MgZn3Se2Te2 (Cmm2)

MgZn3Se2Te2 was derived from MgCd3Se2Te2 (Cmm2; itself made from CdSe by substitution) by replacing Cd by Zn.

The geometry is from r2SCAN (VASP, 450 eV cutoff) under symmetry constraints. Single-point runs followed with the hybrid HSE06 (VASP). Values from PBEsol (GPAW) follow a separate relaxation.

Computing times, on virtual CPUs of a shared Intel Xeon server
Method | k-points | One run
r2SCAN (VASP) | 4×4×4 | not given
PBEsol (GPAW) | 4×4×4 | 4 min on 2 CPUs
mBJ (VASP) | 4×4×4 | not given
r2SCAN0 (VASP) | 2×2×2 | not given
HSE06 (VASP) | 2×2×2 | not given
HSE06+BSE (VASP) | 5×5×5 | not given
One run is the wall time to compute the 8-atom cell from scratch, at fixed geometry with those k-points, plus any analysis of its bands, orbitals and charges, which differs between methods. The time of a method with +BSE in its name includes its semilocal bands and screening, but not the run whose gap it borrows.

Spin-orbit coupling is left out of the properties listed below, though the crystal holds Te. Optical values are for the mean permittivity over polarisations, from direct transitions, broadened by 0.1 eV or more, and lack excitons, local fields and phonons. They have a k-mesh of their own (6×6×6), which can leave them a few per cent off. For HSE06 they come from the transitions of r2SCAN, all moved by the difference between the direct gaps, which can jump by a few tenths of an eV where that gap changes its k-point or its bands. The onset of absorption is not the band gap. In tests on known crystals, it was typically 23% too low in PBEsol and 8% too low in r2SCAN, but 9% too high with the hybrid HSE06. In tests on transparent crystals, the index at 589 nm was typically 11% too high in PBEsol and 6% too high in r2SCAN, and 3 or 4% off with the hybrid HSE06.

The crystal is orthorhombic (Cmm2). Its primitive cell in POSCAR format:
MgZn3Se2Te2
1.0
4.2464 -4.212 0
4.2464 4.212 0
0 0 5.9469
Mg Se Zn Te
1 2 3 2
Direct
0.5 0.5 0.4686
0.7593 0.7593 0.246
0.2407 0.2407 0.246
0 0.5 0.0174
0.5 0 0.0174
0 0 0.4879
0.7528 0.2472 0.7583
0.2472 0.7528 0.7583

Band gap (eV): r2SCAN gives 1.62, HSE06 gives 2.07, PBEsol gives 1.05
Formation energy (eV/atom): r2SCAN gives −0.810, PBEsol gives −0.622
Volume per atom (Å³): r2SCAN gives 26.59, PBEsol gives 26.08
Onset of strong absorption (10 per μm), in eV: r2SCAN gives 3.04, HSE06 gives 3.43, PBEsol gives 2.56
Reflectance at 589 nm (%): r2SCAN gives 23.5, HSE06 gives 21.5, PBEsol gives 26.1
Refractive index at 589 nm: r2SCAN gives 2.86, HSE06 gives 2.73, PBEsol gives 3.07

In r2SCAN the gap is direct; the valence edge is mainly Te p and Se p; the conduction edge is mainly Zn s and Se s. r2SCAN0 typically makes a semiconductor's gap 0.7 eV too wide. The hybrid r2SCAN0 in the program VASP disagrees on the band gap, giving 2.99 eV.

At 0 K, the machine-learned potential PET-MAD-S 1.6 finds no imaginary vibration in a supercell of 64 atoms.